Relaxed structures: LaSc2Al3

The outermost plane of Al on both faces of a (110) film of LaSc2Al3 was replaced by Zn, Ga or In. The film has 30 atoms in its cell. They relaxed, at the in-plane lattice that an earlier step gave it.

A (110) film of LaSc2Al3, about 12 Å thick (on the ordered crystal's own axes), relaxed in PBEsol:
30
Lattice="10.611 0 0 0 4.8934 0 0 0 22.7867" pbc="T T F"
La 0 2.447 6.252
Sc 3.744 2.447 6.433
Sc 6.867 2.447 6.433
Al 5.306 0 6.536
Al 2.166 0 6.633
Al 8.445 0 6.633
Al 2.116 2.447 8.812
Al 8.495 2.447 8.812
Al 5.306 2.447 8.907
La 0 0 9.03
Sc 3.71 0 9.033
Sc 6.901 0 9.033
Al 2.112 0 11.393
Al 5.306 0 11.393
Al 8.499 0 11.393
La 0 2.447 11.393
Sc 3.631 2.447 11.393
Sc 6.98 2.447 11.393
La 0 0 13.756
Sc 3.71 0 13.754
Sc 6.901 0 13.754
Al 5.306 2.447 13.88
Al 2.116 2.447 13.974
Al 8.495 2.447 13.974
Al 2.166 0 16.154
Al 8.445 0 16.154
Al 5.306 0 16.251
Sc 3.744 2.447 16.353
Sc 6.867 2.447 16.353
La 0 2.447 16.535

A (110) film of LaSc2Al3, about 12 Å thick (on the ordered crystal's own axes), relaxed in r2SCAN:
30
Lattice="10.611 0 0 0 4.8934 0 0 0 22.7867" pbc="T T F"
La 0 2.447 6.133
Sc 3.745 2.447 6.341
Sc 6.866 2.447 6.341
Al 5.306 0 6.482
Al 2.171 0 6.583
Al 8.44 0 6.583
Al 2.138 2.447 8.755
Al 8.473 2.447 8.755
Al 5.306 2.447 8.852
La 0 0 9.014
Sc 3.715 0 9.004
Sc 6.896 0 9.004
Al 2.133 0 11.393
Al 5.306 0 11.393
Al 8.478 0 11.393
La 0 2.447 11.393
Sc 3.634 2.447 11.393
Sc 6.977 2.447 11.393
La 0 0 13.772
Sc 3.715 0 13.783
Sc 6.896 0 13.783
Al 5.306 2.447 13.934
Al 2.138 2.447 14.032
Al 8.473 2.447 14.032
Al 2.171 0 16.204
Al 8.44 0 16.204
Al 5.306 0 16.305
Sc 3.745 2.447 16.445
Sc 6.866 2.447 16.445
La 0 2.447 16.653

A (110) film of LaSc2Al3, about 12 Å thick (on the ordered crystal's own axes), with Zn for the outermost Al, relaxed in PBEsol:
30
Lattice="10.611 0 0 0 4.8934 0 0 0 23.283" pbc="T T F"
La 0 2.447 6.635
Sc 3.701 2.447 6.833
Sc 6.91 2.447 6.833
Zn 2.214 0 6.898
Zn 8.397 0 6.898
Zn 5.306 0 6.968
La 0 0 9.149
Sc 3.679 0 9.243
Sc 6.932 0 9.243
Al 2.091 2.447 9.152
Al 5.306 2.447 9.205
Al 8.52 2.447 9.152
Al 2.089 0 11.641
Al 5.306 0 11.641
Al 8.522 0 11.641
La 0 2.447 11.641
Sc 3.658 2.447 11.641
Sc 6.953 2.447 11.641
Sc 3.679 0 14.04
Sc 6.932 0 14.04
La 0 0 14.134
Al 2.091 2.447 14.131
Al 5.306 2.447 14.078
Al 8.52 2.447 14.131
Zn 5.306 0 16.315
Zn 2.214 0 16.385
Zn 8.397 0 16.385
Sc 3.701 2.447 16.45
Sc 6.91 2.447 16.45
La 0 2.447 16.648

A (110) film of LaSc2Al3, about 12 Å thick (on the ordered crystal's own axes), with Zn for the outermost Al, relaxed in r2SCAN:
30
Lattice="10.611 0 0 0 4.8934 0 0 0 23.283" pbc="T T F"
La 0 2.447 6.498
Zn 2.238 0 6.829
Zn 8.373 0 6.829
Sc 3.695 2.447 6.755
Sc 6.916 2.447 6.755
Zn 5.306 0 6.922
La 0 0 9.106
Al 2.106 2.447 9.099
Al 8.505 2.447 9.099
Sc 3.679 0 9.226
Sc 6.932 0 9.226
Al 5.306 2.447 9.156
Al 2.098 0 11.641
Al 5.306 0 11.641
Al 8.513 0 11.641
La 0 2.447 11.641
Sc 3.658 2.447 11.641
Sc 6.953 2.447 11.641
Sc 3.679 0 14.057
Sc 6.932 0 14.057
Al 5.306 2.447 14.127
La 0 0 14.177
Al 2.106 2.447 14.184
Al 8.505 2.447 14.184
Zn 5.306 0 16.361
Zn 2.238 0 16.454
Zn 8.373 0 16.454
Sc 3.695 2.447 16.528
Sc 6.916 2.447 16.528
La 0 2.447 16.785

A (110) film of LaSc2Al3, about 12 Å thick (on the ordered crystal's own axes), with Ga for the outermost Al, relaxed in PBEsol:
30
Lattice="10.611 0 0 0 4.8934 0 0 0 23.283" pbc="T T F"
La 0 2.447 6.561
Ga 5.306 0 6.732
Sc 3.751 2.447 6.747
Sc 6.86 2.447 6.747
Ga 2.15 0 6.912
Ga 8.461 0 6.912
Al 2.112 2.447 9.114
Al 8.499 2.447 9.114
Sc 3.715 0 9.241
Sc 6.896 0 9.241
Al 5.306 2.447 9.211
La 0 0 9.272
Al 2.126 0 11.641
Al 5.306 0 11.641
Al 8.485 0 11.641
La 0 2.447 11.641
Sc 3.63 2.447 11.641
Sc 6.981 2.447 11.641
La 0 0 14.011
Sc 3.715 0 14.042
Sc 6.896 0 14.042
Al 5.306 2.447 14.072
Al 2.112 2.447 14.169
Al 8.499 2.447 14.169
Ga 2.15 0 16.371
Ga 8.461 0 16.371
Sc 3.751 2.447 16.536
Sc 6.86 2.447 16.536
Ga 5.306 0 16.55
La 0 2.447 16.721

A (110) film of LaSc2Al3, about 12 Å thick (on the ordered crystal's own axes), with Ga for the outermost Al, relaxed in r2SCAN:
30
Lattice="10.611 0 0 0 4.8934 0 0 0 23.283" pbc="T T F"
La 0 2.447 6.453
Ga 5.306 0 6.651
Sc 3.753 2.447 6.671
Sc 6.858 2.447 6.671
Ga 2.155 0 6.852
Ga 8.456 0 6.852
Al 2.132 2.447 9.07
Al 8.479 2.447 9.07
Sc 3.722 0 9.204
Sc 6.889 0 9.204
Al 5.306 2.447 9.172
La 0 0 9.258
Al 2.149 0 11.641
Al 5.306 0 11.641
Al 8.462 0 11.641
La 0 2.447 11.641
Sc 3.633 2.447 11.641
Sc 6.978 2.447 11.641
La 0 0 14.025
Sc 3.722 0 14.079
Sc 6.889 0 14.079
Al 5.306 2.447 14.111
Al 2.132 2.447 14.213
Al 8.479 2.447 14.213
Ga 2.155 0 16.431
Ga 8.456 0 16.431
Ga 5.306 0 16.632
Sc 3.753 2.447 16.612
Sc 6.858 2.447 16.612
La 0 2.447 16.83

A (110) film of LaSc2Al3, about 12 Å thick (on the ordered crystal's own axes), with In for the outermost Al, relaxed in PBEsol:
30
Lattice="10.611 0 0 0 4.8934 0 0 0 23.283" pbc="T T F"
In 5.306 0 6.435
La 0 2.447 6.436
In 2.104 0 6.736
In 8.507 0 6.736
Sc 3.748 2.447 6.759
Sc 6.863 2.447 6.759
Al 2.101 2.447 9.106
Al 8.51 2.447 9.106
Sc 3.729 0 9.244
Sc 6.882 0 9.244
Al 5.306 2.447 9.202
La 0 0 9.291
Al 2.13 0 11.641
Al 5.306 0 11.641
Al 8.481 0 11.641
La 0 2.447 11.641
Sc 3.63 2.447 11.641
Sc 6.981 2.447 11.641
La 0 0 13.992
Sc 3.729 0 14.039
Sc 6.882 0 14.039
Al 5.306 2.447 14.081
Al 2.101 2.447 14.177
Al 8.51 2.447 14.177
In 2.104 0 16.547
In 8.507 0 16.547
Sc 3.748 2.447 16.524
Sc 6.863 2.447 16.524
In 5.306 0 16.848
La 0 2.447 16.847

A (110) film of LaSc2Al3, about 12 Å thick (on the ordered crystal's own axes), with In for the outermost Al, relaxed in r2SCAN:
30
Lattice="10.611 0 0 0 4.8934 0 0 0 23.283" pbc="T T F"
In 5.306 0 6.292
La 0 2.447 6.289
In 2.105 0 6.682
In 8.506 0 6.682
Sc 3.758 2.447 6.694
Sc 6.853 2.447 6.694
Al 2.119 2.447 9.063
Al 8.492 2.447 9.063
Sc 3.741 0 9.201
Sc 6.87 0 9.201
Al 5.306 2.447 9.167
La 0 0 9.274
Al 2.155 0 11.641
Al 5.306 0 11.641
Al 8.456 0 11.641
La 0 2.447 11.641
Sc 3.633 2.447 11.641
Sc 6.978 2.447 11.641
La 0 0 14.009
Sc 3.741 0 14.082
Sc 6.87 0 14.082
Al 5.306 2.447 14.116
Al 2.119 2.447 14.22
Al 8.492 2.447 14.22
In 2.105 0 16.601
In 8.506 0 16.601
Sc 3.758 2.447 16.589
Sc 6.853 2.447 16.589
In 5.306 0 16.991
La 0 2.447 16.994
